Relaxed structures: CrMnB8

In CrMnB8, every Cr atom was replaced by Fe, Mo or W. Each began in the structure of CrMnB8, and the atoms and the lattice relaxed within its symmetry.

CrMnB8 (P2/m), spin-polarized, relaxed in PBEsol (GPAW):
{"group": "P2/m", "cell": {"a": 4.633, "b": 2.875, "c": 5.395, "beta": 90.09}, "sites": [["B", "2m", 0.164, 0, 0.3682], ["B", "2m", 0.2294, 0, 0.6833], ["B", "2n", 0.2685, 0.5, 0.1811], ["B", "2n", 0.3348, 0.5, 0.8685], ["Cr", "1h", 0.5, 0.5, 0.5], ["Mn", "1a", 0, 0, 0]]}

FeMnB8 (P2/m), spin-polarized, relaxed in PBEsol (GPAW):
{"group": "P2/m", "cell": {"a": 4.527, "b": 2.966, "c": 5.296, "beta": 90.05}, "sites": [["B", "2m", 0.1644, 0, 0.6295], ["B", "2m", 0.2444, 0, 0.3153], ["B", "2n", 0.2569, 0.5, 0.8139], ["B", "2n", 0.3377, 0.5, 0.1288], ["Fe", "1h", 0.5, 0.5, 0.5], ["Mn", "1a", 0, 0, 0]]}

MoMnB8 (P2/m), spin-polarized, relaxed in PBEsol (GPAW):
{"group": "P2/m", "cell": {"a": 4.777, "b": 2.937, "c": 5.548, "beta": 90.11}, "sites": [["B", "2m", 0.1617, 0, 0.3612], ["B", "2m", 0.2145, 0, 0.6847], ["B", "2n", 0.2656, 0.5, 0.1709], ["B", "2n", 0.3247, 0.5, 0.87], ["Mn", "1a", 0, 0, 0], ["Mo", "1h", 0.5, 0.5, 0.5]]}

WMnB8 (P2/m), spin-polarized, relaxed in PBEsol (GPAW):
{"group": "P2/m", "cell": {"a": 4.79, "b": 2.95, "c": 5.563, "beta": 90.05}, "sites": [["B", "2m", 0.1678, 0, 0.3555], ["B", "2m", 0.2098, 0, 0.6811], ["B", "2n", 0.27, 0.5, 0.167], ["B", "2n", 0.3172, 0.5, 0.8652], ["Mn", "1a", 0, 0, 0], ["W", "1h", 0.5, 0.5, 0.5]]}

WMnB8 (P2/m), held on the lattice of CrMnB8, spin-polarized, relaxed in PBEsol (GPAW):
{"group": "P2/m", "cell": {"a": 4.633, "b": 2.875, "c": 5.396, "beta": 90.09}, "sites": [["B", "2m", 0.1539, 0, 0.3668], ["B", "2m", 0.2207, 0, 0.6906], ["B", "2n", 0.2556, 0.5, 0.1745], ["B", "2n", 0.3334, 0.5, 0.8761], ["Mn", "1a", 0, 0, 0], ["W", "1h", 0.5, 0.5, 0.5]]}
